Relaxed structures: Ba3SrO4

In Ba3SrO4, a fraction x of the Ba atoms was replaced by Pb. Every composition used one cell of 8 atoms with 3 of these sites, and the atoms and the lattice relaxed.

Ba3SrO4 (Cmmm), relaxed in MS0 (VASP):
{"group": "Cmmm", "cell": {"a": 7.722, "b": 10.909, "c": 3.856}, "sites": [["Ba", "2a", 0, 0, 0], ["Ba", "4f", 0.25, 0.25, 0.5], ["O", "4h", 0.2413, 0.5, 0.5], ["O", "4i", 0, 0.2553, 0], ["Sr", "2b", 0, 0.5, 0]]}

Ba3SrO4 (Cmmm), relaxed in HISS (our DFT code):
{"group": "Cmmm", "cell": {"a": 7.681, "b": 10.849, "c": 3.835}, "sites": [["Ba", "2a", 0, 0, 0], ["Ba", "4f", 0.25, 0.25, 0.5], ["O", "4h", 0.2409, 0.5, 0.5], ["O", "4i", 0, 0.2556, 0], ["Sr", "2b", 0, 0.5, 0]]}

Ba3SrO4 (Cmmm), relaxed in optB88-vdW (SIESTA):
{"group": "Cmmm", "cell": {"a": 7.73, "b": 10.922, "c": 3.861}, "sites": [["Ba", "2a", 0, 0, 0], ["Ba", "4f", 0.25, 0.25, 0.5], ["O", "4h", 0.2404, 0.5, 0.5], ["O", "4i", 0, 0.2556, 0], ["Sr", "2b", 0, 0.5, 0]]}

Ba2PbSrO4 (Cmmm), unstable to distortion according to a learned potential, relaxed in MS0 (VASP):
{"group": "Cmmm", "cell": {"a": 7.616, "b": 10.716, "c": 3.814}, "sites": [["Ba", "4f", 0.25, 0.25, 0.5], ["O", "4h", 0.2397, 0.5, 0.5], ["O", "4i", 0, 0.2541, 0], ["Pb", "2a", 0, 0, 0], ["Sr", "2b", 0, 0.5, 0]]}

Ba2PbSrO4 (Cmmm), unstable to distortion according to a learned potential, relaxed in HISS (our DFT code):
{"group": "Cmmm", "cell": {"a": 7.583, "b": 10.664, "c": 3.788}, "sites": [["Ba", "4f", 0.25, 0.25, 0.5], ["O", "4h", 0.2419, 0.5, 0.5], ["O", "4i", 0, 0.2521, 0], ["Pb", "2a", 0, 0, 0], ["Sr", "2b", 0, 0.5, 0]]}

Ba2PbSrO4 (Cmmm), unstable to distortion according to a learned potential, relaxed in optB88-vdW (SIESTA):
{"group": "Cmmm", "cell": {"a": 7.636, "b": 10.75, "c": 3.82}, "sites": [["Ba", "4f", 0.25, 0.25, 0.5], ["O", "4h", 0.2387, 0.5, 0.5], ["O", "4i", 0, 0.2553, 0], ["Pb", "2a", 0, 0, 0], ["Sr", "2b", 0, 0.5, 0]]}

Pb3SrO4 (Cmmm), unstable to distortion according to a learned potential, relaxed in MS0 (VASP):
{"group": "Cmmm", "cell": {"a": 7.369, "b": 10.404, "c": 3.682}, "sites": [["O", "4h", 0.2417, 0.5, 0.5], ["O", "4i", 0, 0.2546, 0], ["Pb", "2a", 0, 0, 0], ["Pb", "4f", 0.25, 0.25, 0.5], ["Sr", "2b", 0, 0.5, 0]]}

Pb3SrO4 (Cmmm), unstable to distortion according to a learned potential, relaxed in HISS (our DFT code):
{"group": "Cmmm", "cell": {"a": 7.337, "b": 10.355, "c": 3.661}, "sites": [["O", "4h", 0.2427, 0.5, 0.5], ["O", "4i", 0, 0.2545, 0], ["Pb", "2a", 0, 0, 0], ["Pb", "4f", 0.25, 0.25, 0.5], ["Sr", "2b", 0, 0.5, 0]]}

Pb3SrO4 (Cmmm), unstable to distortion according to a learned potential, relaxed in optB88-vdW (SIESTA):
{"group": "Cmmm", "cell": {"a": 7.413, "b": 10.47, "c": 3.702}, "sites": [["O", "4h", 0.2401, 0.5, 0.5], ["O", "4i", 0, 0.2556, 0], ["Pb", "2a", 0, 0, 0], ["Pb", "4f", 0.25, 0.25, 0.5], ["Sr", "2b", 0, 0.5, 0]]}
